Relaxed structures: Hf3Zr2C5

The amount of N in Hf3Zr2C5 was varied, by putting it in place of one C atom (next to 6 Zr) in cells of 30 and 10 atoms. In each cell the atoms and the lattice relaxed.

Hf3Zr2C5 (R-3m), relaxed in PBEsol (VASP):
{"group": "R-3m", "cell": {"a": 3.275, "c": 40.111}, "sites": [["C", "3b", 0, 0, 0.5], ["C", "6c", 0, 0, 0.0989], ["C", "6c", 0, 0, 0.3003], ["Hf", "3a", 0, 0, 0], ["Hf", "6c", 0, 0, 0.3994], ["Zr", "6c", 0, 0, 0.2004]]}

Hf3Zr2C5 (R-3m), relaxed in LAK (VASP):
{"group": "R-3m", "cell": {"a": 3.32, "c": 40.675}, "sites": [["C", "3b", 0, 0, 0.5], ["C", "6c", 0, 0, 0.0988], ["C", "6c", 0, 0, 0.3004], ["Hf", "3a", 0, 0, 0], ["Hf", "6c", 0, 0, 0.3993], ["Zr", "6c", 0, 0, 0.2005]]}

N substituting for C (next to 6 Zr) in Hf3Zr2C5 (R-3m), 6.67% N, relaxed in PBEsol (VASP):
{"group": "C2/m", "cell": {"a": 5.666, "b": 9.812, "c": 13.479, "beta": 98.06}, "sites": [["C", "4h", 0, 0.3334, 0.5], ["C", "4i", 0.0992, 0.5, 0.2982], ["C", "4i", 0.2001, 0, 0.0995], ["C", "8j", 0.0995, 0.1668, 0.2982], ["C", "8j", 0.1997, 0.3332, 0.0995], ["Hf", "2b", 0, 0.5, 0], ["Hf", "4g", 0, 0.1666, 0], ["Hf", "4i", 0.1006, 0, 0.8019], ["Hf", "8j", 0.1006, 0.3333, 0.802], ["N", "2c", 0, 0, 0.5], ["Zr", "4i", 0.2012, 0.5, 0.6016], ["Zr", "8j", 0.2002, 0.1663, 0.6016]]}

N substituting for C (next to 6 Zr) in Hf3Zr2C5 (R-3m), 6.67% N, relaxed in PBE (CP2K):
{"group": "C2/m", "cell": {"a": 5.716, "b": 9.9, "c": 13.603, "beta": 98.05}, "sites": [["C", "4h", 0, 0.3334, 0.5], ["C", "4i", 0.099, 0.5, 0.2974], ["C", "4i", 0.2001, 0, 0.0992], ["C", "8j", 0.0994, 0.1668, 0.2974], ["C", "8j", 0.1997, 0.3332, 0.0993], ["Hf", "2b", 0, 0.5, 0], ["Hf", "4g", 0, 0.1666, 0], ["Hf", "4i", 0.1005, 0, 0.8022], ["Hf", "8j", 0.1005, 0.3333, 0.8024], ["N", "2c", 0, 0, 0.5], ["Zr", "4i", 0.2008, 0.5, 0.6019], ["Zr", "8j", 0.2005, 0.1666, 0.6019]]}

N substituting for C (next to 6 Zr) in Hf3Zr2C5 (R-3m), 20% N, relaxed in PBEsol (VASP):
10
Lattice="1.6318 2.8263 0 -1.6318 2.8263 0 0 -1.8842 13.288" pbc="T T T"
Hf 0 0 0
C 0 3.768 1.331
Hf 0 1.884 2.628
C 0 0 3.998
Zr 0 3.768 5.282
N 0 1.884 6.644
Zr 0 0 8.006
C 0 3.768 9.29
Hf 0 1.884 10.66
C 0 0 11.957

N substituting for C (next to 6 Zr) in Hf3Zr2C5 (R-3m), 20% N, relaxed in LAK (VASP):
10
Lattice="1.6535 2.864 0 -1.6535 2.864 0 0 -1.9093 13.4761" pbc="T T T"
Hf 0 0 0
C 0 3.819 1.35
Hf 0 1.909 2.651
C 0 0 4.054
Zr 0 3.819 5.337
N 0 1.909 6.738
Zr 0 0 8.139
C 0 3.819 9.422
Hf 0 1.909 10.825
C 0 0 12.126

N substituting for C (next to 6 Zr) in Hf3Zr2C5 (R-3m), 20% N, relaxed in PBE (CP2K):
10
Lattice="1.6464 2.8516 0 -1.6464 2.8516 0 0 -1.901 13.4156" pbc="T T T"
Hf 0 0 0
C 0 3.802 1.341
Hf 0 1.901 2.645
C 0 0 4.025
Zr 0 3.802 5.323
N 0 1.901 6.708
Zr 0 0 8.093
C 0 3.802 9.39
Hf 0 1.901 10.771
C 0 0 12.074
